Relaxed structures: Ba3ZnP2O

Hydrostatic pressure was applied to Ba3ZnP2O. The atoms and the lattice relaxed at each pressure.

Ba3ZnP2O (P4/mmm), at 1.5 GPa, relaxed in HSE06 (our DFT code):
{"group": "P4/mmm", "cell": {"a": 4.505, "c": 10.403}, "sites": [["Ba", "1d", 0.5, 0.5, 0.5], ["Ba", "2g", 0, 0, 0.251], ["O", "1b", 0, 0, 0.5], ["P", "2h", 0.5, 0.5, 0.2106], ["Zn", "1c", 0.5, 0.5, 0]]}

Ba3ZnP2O (P4/mmm), at 1.5 GPa, relaxed in PBEsol (VASP):
{"group": "P4/mmm", "cell": {"a": 4.443, "c": 10.299}, "sites": [["Ba", "1d", 0.5, 0.5, 0.5], ["Ba", "2g", 0, 0, 0.2487], ["O", "1b", 0, 0, 0.5], ["P", "2h", 0.5, 0.5, 0.2109], ["Zn", "1c", 0.5, 0.5, 0]]}

Ba3ZnP2O (P4/mmm), at 1.5 GPa, relaxed in r2SCAN (our DFT code):
{"group": "P4/mmm", "cell": {"a": 4.508, "c": 10.379}, "sites": [["Ba", "1d", 0.5, 0.5, 0.5], ["Ba", "2g", 0, 0, 0.2479], ["O", "1b", 0, 0, 0.5], ["P", "2h", 0.5, 0.5, 0.2091], ["Zn", "1c", 0.5, 0.5, 0]]}

Ba3ZnP2O (P4/mmm), at 3 GPa, relaxed in HSE06 (our DFT code):
{"group": "P4/mmm", "cell": {"a": 4.445, "c": 10.344}, "sites": [["Ba", "1d", 0.5, 0.5, 0.5], ["Ba", "2g", 0, 0, 0.2495], ["O", "1b", 0, 0, 0.5], ["P", "2h", 0.5, 0.5, 0.2104], ["Zn", "1c", 0.5, 0.5, 0]]}

Ba3ZnP2O (P4/mmm), at 3 GPa, relaxed in PBEsol (VASP):
{"group": "P4/mmm", "cell": {"a": 4.388, "c": 10.237}, "sites": [["Ba", "1d", 0.5, 0.5, 0.5], ["Ba", "2g", 0, 0, 0.2471], ["O", "1b", 0, 0, 0.5], ["P", "2h", 0.5, 0.5, 0.2108], ["Zn", "1c", 0.5, 0.5, 0]]}

Ba3ZnP2O (P4/mmm), at 3 GPa, relaxed in r2SCAN (our DFT code):
{"group": "P4/mmm", "cell": {"a": 4.45, "c": 10.317}, "sites": [["Ba", "1d", 0.5, 0.5, 0.5], ["Ba", "2g", 0, 0, 0.2465], ["O", "1b", 0, 0, 0.5], ["P", "2h", 0.5, 0.5, 0.2091], ["Zn", "1c", 0.5, 0.5, 0]]}

Ba3ZnP2O (P4/mmm), at 4.5 GPa, relaxed in HSE06 (our DFT code):
{"group": "P4/mmm", "cell": {"a": 4.394, "c": 10.287}, "sites": [["Ba", "1d", 0.5, 0.5, 0.5], ["Ba", "2g", 0, 0, 0.2483], ["O", "1b", 0, 0, 0.5], ["P", "2h", 0.5, 0.5, 0.2104], ["Zn", "1c", 0.5, 0.5, 0]]}

Ba3ZnP2O (P4/mmm), at 4.5 GPa, relaxed in PBEsol (VASP):
{"group": "P4/mmm", "cell": {"a": 4.34, "c": 10.179}, "sites": [["Ba", "1d", 0.5, 0.5, 0.5], ["Ba", "2g", 0, 0, 0.2458], ["O", "1b", 0, 0, 0.5], ["P", "2h", 0.5, 0.5, 0.2108], ["Zn", "1c", 0.5, 0.5, 0]]}

Ba3ZnP2O (P4/mmm), at 4.5 GPa, relaxed in r2SCAN (our DFT code):
{"group": "P4/mmm", "cell": {"a": 4.401, "c": 10.259}, "sites": [["Ba", "1d", 0.5, 0.5, 0.5], ["Ba", "2g", 0, 0, 0.2453], ["O", "1b", 0, 0, 0.5], ["P", "2h", 0.5, 0.5, 0.2091], ["Zn", "1c", 0.5, 0.5, 0]]}
